Crystal record: Sr3Ca3CoCu2Al3 (Cm)

This crystal was built from SrCaCuAl (R3m) by replacing 33.3% of the Cu by Co in an ordered pattern.

How was it computed?
We optimised the atoms and lattice with plane-wave r2SCAN, keeping the symmetry. For comparison we relaxed it with the hybrid HSE06, PBEsol and the machine-learned potential SevenNet-0.

Computing times, on virtual CPUs of a shared AMD EPYC server
Method | k-points | One run
r2SCAN | 7×7×6 | 4 min on 2 CPUs
PBEsol | 7×7×6 | 2.6 min on 2 CPUs
r2SCAN (second run) | 7×7×6 | 2.4 min on 2 CPUs
HSE06 | 7×7×6 | 2.1 min on 16 CPUs
HSE12 | 7×7×6 | 2.8 min on 16 CPUs
SevenNet-0 | n/a | under 1 s on 1 CPU
One run is the wall time to compute the 12-atom cell from scratch, at fixed geometry with those k-points, plus any analysis of its bands, orbitals and charges, which differs between methods.

The properties listed below are for a state with no moment on Co. HSE06 tends to make a metal's bands too wide and its moments too large, so a GGA is often nearer to measurement. The density of states is a broadened average over interpolated bands, and can be 20% or more from the value at the Fermi level itself.

What does the calculation predict?
Property | r2SCAN | HSE06 | PBEsol | SevenNet-0
Formation energy (eV/atom) | −0.092 | −0.033 | −0.095 | −0.157
Volume per atom (Å³) | 30.97 | 31.35 | 29.66 | 30.71
Bulk modulus (GPa) | n/a | n/a | 25 | 21
Density of states within 0.4 eV of E_F (states/eV per atom) | 0.84 | 0.70 | 0.89 | n/a
Shear modulus (GPa) | n/a | n/a | 6 | 8
Debye temperature from elasticity (K) | n/a | n/a | 155 | 176

It has no band gap in r2SCAN. It has none in HSE06 or HSE12 either.

What is known of its stability?
At 0 K, r2SCAN finds no imaginary vibration at the zone centre.

Where are the atoms?
The crystal is monoclinic, Cm (No. 8), with a = 7.380 Å, b = 12.807 Å, c = 8.249 Å, β = 107.6°. Its sites are Al 4b (0.066, 0.1612, 0.716), 2a (0.584, 0, 0.717); Ca 4b (0.158, 0.3358, 0.469), 2a (0.151, 0, 0.471); Co 2a (0.907, 0, 0.719); Cu 4b (0.405, 0.1667, 0.715); Sr 4b (0.335, 0.3350, 0.997), 2a (0.328, 0, 0.997).